Relaxed structures: MnI2

A uniaxial stress strained MnI2 along [010]. Positive strain is tensile. The atoms and the rest of the lattice relaxed, so that the only stress is the imposed one.

MnI2 (C2/m), +1.2% uniaxial strain along [010], spin-polarized, relaxed in rev-vdW-DF2 (VASP):
{"group": "C2/m", "cell": {"a": 7.088, "b": 4.132, "c": 6.727, "beta": 90.43}, "sites": [["I", "4i", 0.1667, 0.5, 0.2442], ["Mn", "2a", 0, 0, 0]]}

MnI2 (C2/m), +2.4% uniaxial strain along [010], spin-polarized, relaxed in rev-vdW-DF2 (VASP):
{"group": "C2/m", "cell": {"a": 7.063, "b": 4.181, "c": 6.708, "beta": 90.66}, "sites": [["I", "4i", 0.1674, 0.5, 0.244], ["Mn", "2a", 0, 0, 0]]}

MnI2 (C2/m), +3.6% uniaxial strain along [010], spin-polarized, relaxed in rev-vdW-DF2 (VASP):
{"group": "C2/m", "cell": {"a": 7.037, "b": 4.23, "c": 6.69, "beta": 90.87}, "sites": [["I", "4i", 0.1681, 0.5, 0.2438], ["Mn", "2a", 0, 0, 0]]}

MnI2 (C2/m), +3.6% uniaxial strain along [010], other dimensions held, spin-polarized, relaxed in rev-vdW-DF2 (VASP):
{"group": "C2/m", "cell": {"a": 7.114, "b": 4.23, "c": 6.745, "beta": 90.19}, "sites": [["I", "4i", 0.1662, 0.5, 0.2412], ["Mn", "2a", 0, 0, 0]]}
